Relaxed structures: La5FeAg2

Films of La5FeAg2 with (010) faces were cut to different thicknesses. Each has the bulk's composition, and bare surfaces. Indices refer to the conventional cell of the ordered crystal (Pbam). The in-plane lattice was held at the bulk's, and all atoms relaxed.

The (010) surface of La5FeAg2 (Pbam), 6.1 Å film, relaxed in PBEsol:
8
Lattice="4.0897 0 0 0 9.0539 0 0 0 17.7689" pbc="T T F"
Ag 2.045 5.034 6.713
La 0 7.526 6.837
La 2.045 1.557 7.805
Fe 0 0 8.884
La 0 4.527 8.884
La 2.045 7.497 9.964
La 0 1.528 10.932
Ag 2.045 4.02 11.056

The (010) surface of La5FeAg2 (Pbam), 18.3 Å film, relaxed in PBEsol:
24
Lattice="4.0897 0 0 0 9.0539 0 0 0 29.9379" pbc="T T F"
La 0 7.737 6.652
Ag 2.045 5.315 7.004
La 2.045 1.67 7.741
Fe 0 0.059 8.581
La 0 4.315 9.093
La 2.045 7.444 9.602
La 0 1.178 11.139
Ag 2.045 3.71 11.157
La 0 5.753 12.606
Ag 2.045 8.301 12.791
La 2.045 2.913 14.129
La 0 0 14.969
Fe 0 4.527 14.969
La 2.045 6.141 15.809
Ag 2.045 0.753 17.147
La 0 3.301 17.331
Ag 2.045 5.344 18.781
La 0 7.876 18.798
La 2.045 1.61 20.336
La 0 4.739 20.845
Fe 0 8.995 21.357
La 2.045 7.384 22.196
Ag 2.045 3.739 22.934
La 0 1.317 23.286
